Relaxed structures: Ga3AsSb2

Biaxial strain was applied to Ga3AsSb2 in the (001) plane. Positive strain is tensile. The atoms and the rest of the lattice relaxed, so that the only stress is the imposed one.

Ga3AsSb2 (I-4m2), relaxed in LAK (VASP):
{"group": "I-4m2", "cell": {"a": 4.323, "c": 18.249}, "sites": [["As", "2d", 0, 0.5, 0.75], ["Ga", "2a", 0, 0, 0], ["Ga", "4e", 0, 0, 0.3257], ["Sb", "4f", 0, 0.5, 0.0871]]}

Ga3AsSb2 (I-4m2), -3% biaxial strain in the (001) plane, relaxed in PBEsol (VASP):
{"group": "I-4m2", "cell": {"a": 4.1, "c": 18.318}, "sites": [["As", "2d", 0, 0.5, 0.75], ["Ga", "2a", 0, 0, 0], ["Ga", "4e", 0, 0, 0.3258], ["Sb", "4f", 0, 0.5, 0.0869]]}

Ga3AsSb2 (I-4m2), -3% biaxial strain in the (001) plane, relaxed in LAK (VASP):
{"group": "I-4m2", "cell": {"a": 4.193, "c": 18.682}, "sites": [["As", "2d", 0, 0.5, 0.75], ["Ga", "2a", 0, 0, 0], ["Ga", "4e", 0, 0, 0.3259], ["Sb", "4f", 0, 0.5, 0.0869]]}

Ga3AsSb2 (I-4m2), -3% biaxial strain in the (001) plane, relaxed in LDA (CP2K):
{"group": "I-4m2", "cell": {"a": 4.067, "c": 18.146}, "sites": [["As", "2d", 0, 0.5, 0.75], ["Ga", "2a", 0, 0, 0], ["Ga", "4e", 0, 0, 0.3261], ["Sb", "4f", 0, 0.5, 0.0868]]}

Ga3AsSb2 (I-4m2), -1.5% biaxial strain in the (001) plane, relaxed in PBEsol (VASP):
{"group": "I-4m2", "cell": {"a": 4.163, "c": 18.081}, "sites": [["As", "2d", 0, 0.5, 0.75], ["Ga", "2a", 0, 0, 0], ["Ga", "4e", 0, 0, 0.3258], ["Sb", "4f", 0, 0.5, 0.087]]}

Ga3AsSb2 (I-4m2), -1.5% biaxial strain in the (001) plane, relaxed in LAK (VASP):
{"group": "I-4m2", "cell": {"a": 4.257, "c": 18.437}, "sites": [["As", "2d", 0, 0.5, 0.75], ["Ga", "2a", 0, 0, 0], ["Ga", "4e", 0, 0, 0.3255], ["Sb", "4f", 0, 0.5, 0.0871]]}

Ga3AsSb2 (I-4m2), -1.5% biaxial strain in the (001) plane, relaxed in LDA (CP2K):
{"group": "I-4m2", "cell": {"a": 4.13, "c": 17.915}, "sites": [["As", "2d", 0, 0.5, 0.75], ["Ga", "2a", 0, 0, 0], ["Ga", "4e", 0, 0, 0.3261], ["Sb", "4f", 0, 0.5, 0.0869]]}

Ga3AsSb2 (I-4m2), +1.5% biaxial strain in the (001) plane, relaxed in PBEsol (VASP):
{"group": "I-4m2", "cell": {"a": 4.29, "c": 17.575}, "sites": [["As", "2d", 0, 0.5, 0.75], ["Ga", "2a", 0, 0, 0], ["Ga", "4e", 0, 0, 0.3257], ["Sb", "4f", 0, 0.5, 0.0871]]}

Ga3AsSb2 (I-4m2), +1.5% biaxial strain in the (001) plane, relaxed in LAK (VASP):
{"group": "I-4m2", "cell": {"a": 4.387, "c": 18.058}, "sites": [["As", "2d", 0, 0.5, 0.75], ["Ga", "2a", 0, 0, 0], ["Ga", "4e", 0, 0, 0.3259], ["Sb", "4f", 0, 0.5, 0.0871]]}

Ga3AsSb2 (I-4m2), +3% biaxial strain in the (001) plane, relaxed in PBEsol (VASP):
{"group": "I-4m2", "cell": {"a": 4.353, "c": 17.318}, "sites": [["As", "2d", 0, 0.5, 0.75], ["Ga", "2a", 0, 0, 0], ["Ga", "4e", 0, 0, 0.3256], ["Sb", "4f", 0, 0.5, 0.0872]]}

Ga3AsSb2 (I-4m2), +3% biaxial strain in the (001) plane, relaxed in LAK (VASP):
{"group": "I-4m2", "cell": {"a": 4.452, "c": 17.829}, "sites": [["As", "2d", 0, 0.5, 0.75], ["Ga", "2a", 0, 0, 0], ["Ga", "4e", 0, 0, 0.3262], ["Sb", "4f", 0, 0.5, 0.087]]}

Ga3AsSb2 (I-4m2), +3% biaxial strain in the (001) plane, other dimensions held, relaxed in PBEsol (VASP):
{"group": "I-4m2", "cell": {"a": 4.353, "c": 17.836}, "sites": [["As", "2d", 0, 0.5, 0.75], ["Ga", "2a", 0, 0, 0], ["Ga", "4e", 0, 0, 0.326], ["Sb", "4f", 0, 0.5, 0.087]]}

Ga3AsSb2 (I-4m2), +3% biaxial strain in the (001) plane, other dimensions held, relaxed in LAK (VASP):
{"group": "I-4m2", "cell": {"a": 4.452, "c": 18.254}, "sites": [["As", "2d", 0, 0.5, 0.75], ["Ga", "2a", 0, 0, 0], ["Ga", "4e", 0, 0, 0.326], ["Sb", "4f", 0, 0.5, 0.087]]}

Ga3AsSb2 (I-4m2), +3% biaxial strain in the (001) plane, other dimensions held, relaxed in LDA (CP2K):
{"group": "I-4m2", "cell": {"a": 4.318, "c": 17.681}, "sites": [["As", "2d", 0, 0.5, 0.75], ["Ga", "2a", 0, 0, 0], ["Ga", "4e", 0, 0, 0.3262], ["Sb", "4f", 0, 0.5, 0.0869]]}
